Magnetic moments of CsCo3F10 (Pma2)

The starting structure is that of RbIn3F10 (Pmma), with In replaced by Co, and Rb replaced by Cs.

VASP relaxed the atoms and the lattice in PBE+U, with PBE PAW potentials (F, Co, Cs_sv), a 520 eV cutoff, Gaussian smearing of 0.05 eV, U = 3.32 eV on Co d and 3×3×4 k-points along the computed cell's own vectors. r2SCAN was run once at that geometry, with no U, from the same starting spins. The spins are collinear and spin–orbit coupling is left out, so no moment has an orbital part. An atom's moment is the part within a sphere round it, so the atoms' moments needn't add up to the cell's. In a test, such moments on V to Ni lay typically 0.2 to 0.4 μB from measured ordered moments. In a test, a search of spin orders like the one below ended with antiparallel spins for three in four known antiferromagnets, and with parallel ones for seven in eight ferromagnets.

Computing times, on virtual CPUs of a shared server
Method | k-points | Work | Runs | Total CPU time
PBE+U (VASP) | 3×3×4 | 1 cell of 28 atoms, relaxed | 21 | 57 h
r2SCAN (VASP) | 3×3×4 | 1 cell of 28 atoms, fixed geometry | 1 | 26 h
A total includes any relaxation, mostly from another method's geometry, and further runs for band edges, spin states, other properties or references, whose cells and meshes can differ.

A machine-learned potential finds that the relaxed structure, once disturbed, distorts and gains about 74 meV per atom or more. The relaxed crystal lies within 0.1 Å of the higher symmetry Pmma. In a test of crystals so near a higher symmetry, about one in twenty had stopped over 1 meV per atom short of its minimum. The PBE+U formation energy is against the pure elements, each relaxed by the same method but with no U on Co. It includes the fitted corrections of Wang et al. (2021) that the Materials Project uses: −0.462 eV for each F and −1.638 eV for each Co. In a test on known compounds, such values lay typically 0.05 eV per atom from measured enthalpies, and over 0.18 in one case of ten. It doesn't show whether the crystal is stable against other compounds.

The crystal is orthorhombic (Pma2). Its 28-atom cell in extended XYZ format, in Å:
28
Lattice="7.7599 0 0 0 7.1377 0 0 0 6.7996" pbc="T T T"
F 0.175 1.365 1.329
F 3.721 5.786 1.35
F 7.585 1.365 5.47
F 4.039 5.786 5.45
F 3.705 1.365 1.329
F 0.159 5.786 1.35
F 4.055 1.365 5.47
F 7.601 5.786 5.45
F 0 0.009 3.4
F 3.88 0.009 3.4
F 5.82 7.124 0.243
F 1.94 7.124 6.556
F 7.605 3.566 4.509
F 4.034 3.566 4.509
F 0.155 3.566 2.291
F 3.725 3.566 2.291
F 5.82 5.206 3.181
F 5.82 1.938 3.169
F 1.94 5.206 3.618
F 1.94 1.938 3.63
Co 3.88 1.9 3.4
Co 0 5.233 3.4
Co 3.88 7.129 0
Co 0 7.129 0
Co 0 1.9 3.4
Co 3.88 5.233 3.4
Cs 5.82 3.559 0.139
Cs 1.94 3.559 6.66

Spin moments in μB, in the same order of atoms:
PBE+U: −0.16 0.06 −0.16 0.06 0.16 −0.06 0.16 −0.06 −0.02 0.02 0.00 0.00 0.00 0.00 0.00 0.00 0.00 0.00 0.00 0.00 3.21 3.18 3.22 −3.22 −3.21 −3.18 0.00 0.00
r2SCAN: −0.17 0.06 −0.17 0.06 0.17 −0.06 0.17 −0.06 −0.02 0.02 0.00 0.00 0.00 0.00 0.00 0.00 0.00 0.00 0.00 0.00 3.17 3.14 3.17 −3.17 −3.17 −3.14 0.00 0.00

Net spin moment of the 28-atom cell: PBE+U gives 0.00 μB, r2SCAN gives 0.00 μB
Formation energy: PBE+U gives −2.289 eV/atom
Volume: PBE+U gives 13.45 Å³ per atom

In PBE+U the state given has antiparallel spins that cancel, and a gap at the computed k-points. Its spins started with sizes of 4 μB on Co. The crystal was first relaxed from a start with parallel spins, and two other patterns of signs were then tried at that geometry. The lower lay 121 meV per atom of Co below the first state, so it was relaxed in its turn and is the one given. The first had parallel spins, with a net moment of 24.00 μB for this cell. An order that wasn't tried may lie lower. The relaxation kept the symmetry of the atoms and their starting spins. Any distortions of under 0.02 Å were then averaged out. The crystal started in the space group Pmma and ended in Pma2. That change may belong to this one state at 0 K, and need not be seen in a sample.